Monoclinic AgMnSi2O6 from first principles

The starting structure is that of LiTiSi2O6 (C2/c), with Ti replaced by Mn, and Li replaced by Ag.

Method
VASP relaxed the atoms and the lattice in PBE+U, with PBE PAW potentials (O, Si, Mn_pv, Ag), a 520 eV cutoff, Gaussian smearing of 0.05 eV, U = 3.9 eV on Mn d and 4×4×5 k-points along the computed cell's own vectors. r2SCAN was run once at that geometry, with no U, from the same starting spins. The spins are collinear and spin–orbit coupling is left out, so no moment has an orbital part. An atom's moment is the part within a sphere round it, so the atoms' moments needn't add up to the cell's. In a test, such moments on V to Ni lay typically 0.2 to 0.4 μB from measured ordered moments. In a test, a search of spin orders like the one below ended with antiparallel spins for three in four known antiferromagnets, and with parallel ones for seven in eight ferromagnets.

Computing times, on virtual CPUs of a shared Intel Xeon server
Method | k-points | Work | Runs | Total CPU time
PBE+U (VASP) | 4×4×5 | 1 cell of 20 atoms, relaxed | 5 | 95 min
r2SCAN (VASP) | 4×4×5 | 1 cell of 20 atoms, fixed geometry | 1 | 53 min
A total includes any relaxation, mostly from another method's geometry, and further runs for band edges, spin states, other properties or references, whose cells and meshes can differ.

In a metal, r2SCAN tends to overstate moments. The PBE+U formation energy is against the pure elements, each relaxed by the same method but with no U on Mn. It includes the fitted corrections of Wang et al. (2021) that the Materials Project uses: −0.687 eV for each O and −1.668 eV for each Mn. In a test on known compounds, such values lay typically 0.05 eV per atom from measured enthalpies, and over 0.18 in one case of ten. It doesn't show whether the crystal is stable against other compounds.

Results
Property | Method and value
Net spin moment of the 20-atom cell | PBE+U gives 8.01 μB, r2SCAN gives 8.00 μB
Formation energy | PBE+U gives −2.434 eV/atom
Volume | PBE+U gives 11.71 Å³ per atom

In PBE+U the state given has parallel spins, and no gap or one of under 0.1 eV. Its spins started with sizes of 5 μB on Mn. The crystal was first relaxed from a start with parallel spins, and one other pattern of signs was then tried at that geometry. The first state is the one given. The other had antiparallel spins that cancel, and lay 18 meV per atom of Mn above it. An order that wasn't tried may lie lower. The relaxation kept the symmetry of the atoms and their starting spins. Any distortions of under 0.02 Å were then averaged out.

Structure
The crystal is monoclinic, C2/c (No. 15), with a = 10.058 Å, b = 9.193 Å, c = 5.365 Å, β = 109.3°. These and the sites are of the conventional cell, and the computed one has 20 atoms.

Element | Site | Position | Spin moment in PBE+U (μB) | Spin moment in r2SCAN (μB)
O | 8f | 0.1556, 0.4887, 0.0038 | −0.01 | 0.00
O | 8f | 0.3580, 0.2488, 0.2989 | 0.01 | 0.04
O | 8f | 0.1145, 0.0767, 0.1206 | −0.05 | −0.02
Si | 8f | 0.2898, 0.0892, 0.2231 | 0.01 | 0.01
Mn | 4e | 0, 0.1009, 3/4 | 3.99 | 3.82
Ag | 4e | 0, 0.2968, 1/4 | −0.03 | −0.01